Relaxed structures: HfSe

In HfSe, one Se atom in 18 was replaced by P or I. All runs used one cell of 36 atoms, in which the atoms and the lattice relaxed.

HfSe (I41md), relaxed in r2SCAN:
{"group": "I4_1md", "cell": {"a": 3.55, "c": 12.284}, "sites": [["Hf", "4a", 0, 0, 0.75], ["Se", "4a", 0, 0, 0.167]]}

P substituting for Se in HfSe (I41md), 1 in 18, relaxed in r2SCAN:
{"group": "Imm2", "cell": {"a": 10.636, "b": 10.638, "c": 12.276}, "sites": [["Hf", "2a", 0, 0, 0.0832], ["Hf", "2b", 0, 0.5, 0.3337], ["Hf", "4c", 0.1629, 0.5, 0.5869], ["Hf", "4c", 0.1667, 0, 0.8335], ["Hf", "4d", 0, 0.1666, 0.3333], ["Hf", "4d", 0, 0.3329, 0.0839], ["Hf", "8e", 0.1615, 0.3373, 0.8315], ["Hf", "8e", 0.167, 0.1663, 0.5835], ["P", "2b", 0, 0.5, 0.7492], ["Se", "2a", 0, 0, 0.4999], ["Se", "4c", 0.1662, 0.5, 0.0006], ["Se", "4c", 0.1662, 0, 0.2503], ["Se", "4d", 0, 0.166, 0.7497], ["Se", "4d", 0, 0.3321, 0.5004], ["Se", "8e", 0.1672, 0.1669, 0.9999], ["Se", "8e", 0.1672, 0.3323, 0.2508]]}

P substituting for Se in HfSe (I41md), 1 in 18, relaxed in PBEsol:
{"group": "Imm2", "cell": {"a": 10.546, "b": 10.548, "c": 12.146}, "sites": [["Hf", "2a", 0, 0, 0.0831], ["Hf", "2b", 0, 0.5, 0.3337], ["Hf", "4c", 0.1634, 0.5, 0.5865], ["Hf", "4c", 0.1666, 0, 0.8334], ["Hf", "4d", 0, 0.1666, 0.3333], ["Hf", "4d", 0, 0.3328, 0.0839], ["Hf", "8e", 0.1619, 0.337, 0.8315], ["Hf", "8e", 0.1671, 0.1662, 0.5834], ["P", "2b", 0, 0.5, 0.7492], ["Se", "2a", 0, 0, 0.5], ["Se", "4c", 0.166, 0.5, 0.0006], ["Se", "4c", 0.1663, 0, 0.2504], ["Se", "4d", 0, 0.1661, 0.7497], ["Se", "4d", 0, 0.3322, 0.5006], ["Se", "8e", 0.1672, 0.1669, 0.9999], ["Se", "8e", 0.1673, 0.3323, 0.2509]]}

I substituting for Se in HfSe (I41md), 1 in 18, relaxed in r2SCAN:
{"group": "Imm2", "cell": {"a": 10.679, "b": 10.734, "c": 12.304}, "sites": [["Hf", "2a", 0, 0, 0.4163], ["Hf", "2b", 0, 0.5, 0.6673], ["Hf", "4c", 0.1652, 0.5, 0.9175], ["Hf", "4c", 0.1666, 0, 0.167], ["Hf", "4d", 0, 0.1665, 0.6666], ["Hf", "4d", 0, 0.3285, 0.423], ["Hf", "8e", 0.1671, 0.166, 0.9163], ["Hf", "8e", 0.1712, 0.3253, 0.1638], ["I", "2b", 0, 0.5, 0.2491], ["Se", "2a", 0, 0, 0.999], ["Se", "4c", 0.1658, 0.5, 0.5007], ["Se", "4c", 0.1671, 0, 0.7481], ["Se", "4d", 0, 0.1659, 0.2501], ["Se", "4d", 0, 0.3312, 0.9994], ["Se", "8e", 0.1651, 0.3344, 0.7506], ["Se", "8e", 0.1669, 0.1651, 0.4987]]}

I substituting for Se in HfSe (I41md), 1 in 18, relaxed in PBEsol:
{"group": "Imm2", "cell": {"a": 10.584, "b": 10.645, "c": 12.169}, "sites": [["Hf", "2a", 0, 0, 0.4164], ["Hf", "2b", 0, 0.5, 0.6675], ["Hf", "4c", 0.1651, 0.5, 0.9177], ["Hf", "4c", 0.1666, 0, 0.1672], ["Hf", "4d", 0, 0.1666, 0.6666], ["Hf", "4d", 0, 0.3288, 0.4227], ["Hf", "8e", 0.1673, 0.1659, 0.9162], ["Hf", "8e", 0.1711, 0.3255, 0.164], ["I", "2b", 0, 0.5, 0.2488], ["Se", "2a", 0, 0, 0.999], ["Se", "4c", 0.1658, 0.5, 0.5007], ["Se", "4c", 0.1672, 0, 0.7479], ["Se", "4d", 0, 0.1661, 0.2501], ["Se", "4d", 0, 0.3309, 0.9994], ["Se", "8e", 0.165, 0.3345, 0.7507], ["Se", "8e", 0.1669, 0.1651, 0.4986]]}
